Orthorhombic AgCuMn2As2 from first principles

AgCuMn2As2 was modelled from AgCuMn2P2 (P-4m2; itself made from CuMnAs by substitution) by replacing P by As.

Method
VASP relaxed the cell in PBEsol, with PBE PAW potentials (Mn_pv, Cu, As, Ag), a 500 eV cutoff, Gaussian smearing of 0.1 eV.

Computing times, on virtual CPUs of a shared server
Method | k-points | One run
PBEsol (VASP) | 10×10×5 | 4.5 min on 2 CPUs
One run is the wall time to compute the 6-atom cell from scratch, at fixed geometry with those k-points, plus any analysis of its bands, orbitals and charges, which differs between methods.

To within 0.02 Å, the relaxed crystal has the higher symmetry P-4m2. In a test of crystals so near a higher symmetry, about one in twenty had stopped over 1 meV per atom short of its minimum. The density of states is a broadened average over interpolated bands, and can be 20% or more from the value at the Fermi level itself. The formation energy's elemental references include antiferromagnetic fcc Mn. Bulk AgCuMn2As2 was computed with one antiparallel order, which can lower its symmetry. At its relaxed geometry under PBEsol, the parallel order ends about 175 meV per magnetic atom higher, and no other order was tried.

Structure
The crystal is orthorhombic (Pmm2). Its primitive cell in extended XYZ format, in Å:
6
Lattice="3.658 0 0 0 3.6588 0 0 0 6.6755" pbc="T T T"
As 0 1.829 5.271
As 1.829 0 1.405
Mn 0 1.829 0.981
Mn 1.829 0 5.695
Cu 1.829 1.829 3.335
Ag 0 0 3.339

Stability
In PBEsol it is unstable against its elements.

Properties
Property | PBEsol
Formation energy (eV/atom) | 0.046
Volume per atom (Å³) | 14.89
Density of states at E_F (states/eV per atom) | 0.31

It has no band gap in PBEsol, and the states at the Fermi level are mainly Mn d. The machine-learned potential SevenNet-0 has no result, as it relaxes the parent to another structure.